Relaxed structures: BiGe2SbS5

Biaxial strain was applied to a sheet of BiGe2SbS5 in its plane. Positive strain is tensile. Only the atoms relaxed in the strained cells.

A sheet of BiGe2SbS5, unstable to distortion according to a learned potential, relaxed in PBEsol (VASP):
9
Lattice="3.863 0 0 -1.9315 3.3455 0 0 0 25.7936" pbc="T T F"
S 1.932 1.115 6.355
Bi 0 0 7.87
S 0 2.23 9.798
Ge 1.932 1.115 11.297
S 0 0 12.819
Ge 0 2.23 14.352
S 1.932 1.115 15.85
Sb 0 0 17.661
S 0 2.23 19.084

A sheet of BiGe2SbS5, +0.75% biaxial strain in its plane, relaxed in r2SCAN (our DFT code):
9
Lattice="3.932 0 0 -1.966 3.4052 0 0 0 25.7936" pbc="T T F"
S 1.966 1.135 6.368
Bi 0 0 7.845
S 0 2.27 9.78
Ge 1.966 1.135 11.288
S 0 0 12.818
Ge 0 2.27 14.358
S 1.966 1.135 15.86
Sb 0 0 17.687
S 0 2.27 19.081

A sheet of BiGe2SbS5, +0.75% biaxial strain in its plane, relaxed in PBE (our DFT code):
9
Lattice="3.9577 0 0 -1.9788 3.4274 0 0 0 25.7936" pbc="T T F"
S 1.979 1.142 6.331
Bi 0 0 7.816
S 0 2.285 9.757
Ge 1.979 1.142 11.274
S 0 0 12.817
Ge 0 2.285 14.37
S 1.979 1.142 15.884
Sb 0 0 17.718
S 0 2.285 19.119

A sheet of BiGe2SbS5, +0.75% biaxial strain in its plane, relaxed in PBEsol (VASP):
9
Lattice="3.8921 0 0 -1.946 3.3706 0 0 0 25.7936" pbc="T T F"
S 1.946 1.124 6.403
Bi 0 0 7.902
S 0 2.247 9.816
Ge 1.946 1.124 11.306
S 0 0 12.819
Ge 0 2.247 14.343
S 1.946 1.124 15.83
Sb 0 0 17.63
S 0 2.247 19.038

A sheet of BiGe2SbS5, +1.5% biaxial strain in its plane, relaxed in r2SCAN (our DFT code):
9
Lattice="3.9613 0 0 -1.9806 3.4306 0 0 0 25.7936" pbc="T T F"
S 1.981 1.144 6.413
Bi 0 0 7.873
S 0 2.287 9.796
Ge 1.981 1.144 11.297
S 0 0 12.817
Ge 0 2.287 14.35
S 1.981 1.144 15.843
Sb 0 0 17.66
S 0 2.287 19.039

A sheet of BiGe2SbS5, +1.5% biaxial strain in its plane, relaxed in PBE (our DFT code):
9
Lattice="3.9871 0 0 -1.9936 3.453 0 0 0 25.7936" pbc="T T F"
S 1.994 1.151 6.375
Bi 0 0 7.845
S 0 2.302 9.774
Ge 1.994 1.151 11.283
S 0 0 12.817
Ge 0 2.302 14.361
S 1.994 1.151 15.866
Sb 0 0 17.69
S 0 2.302 19.076

A sheet of BiGe2SbS5, +1.5% biaxial strain in its plane, relaxed in PBEsol (VASP):
9
Lattice="3.921 0 0 -1.9605 3.3957 0 0 0 25.7936" pbc="T T F"
S 1.961 1.132 6.45
Bi 0 0 7.933
S 0 2.264 9.834
Ge 1.961 1.132 11.316
S 0 0 12.818
Ge 0 2.264 14.333
S 1.961 1.132 15.811
Sb 0 0 17.599
S 0 2.264 18.993

A sheet of BiGe2SbS5, +2.25% biaxial strain in its plane, relaxed in r2SCAN (our DFT code):
9
Lattice="3.9905 0 0 -1.9953 3.4559 0 0 0 25.7936" pbc="T T F"
S 1.995 1.152 6.457
Bi 0 0 7.902
S 0 2.304 9.812
Ge 1.995 1.152 11.305
S 0 0 12.816
Ge 0 2.304 14.341
S 1.995 1.152 15.826
Sb 0 0 17.632
S 0 2.304 18.996

A sheet of BiGe2SbS5, +2.25% biaxial strain in its plane, relaxed in PBE (our DFT code):
9
Lattice="4.0166 0 0 -2.0083 3.4785 0 0 0 25.7936" pbc="T T F"
S 2.008 1.159 6.419
Bi 0 0 7.873
S 0 2.319 9.79
Ge 2.008 1.159 11.292
S 0 0 12.816
Ge 0 2.319 14.352
S 2.008 1.159 15.848
Sb 0 0 17.662
S 0 2.319 19.034

A sheet of BiGe2SbS5, +2.25% biaxial strain in its plane, relaxed in PBEsol (VASP):
9
Lattice="3.95 0 0 -1.975 3.4208 0 0 0 25.7936" pbc="T T F"
S 1.975 1.14 6.497
Bi 0 0 7.964
S 0 2.281 9.852
Ge 1.975 1.14 11.325
S 0 0 12.818
Ge 0 2.281 14.323
S 1.975 1.14 15.792
Sb 0 0 17.568
S 0 2.281 18.947
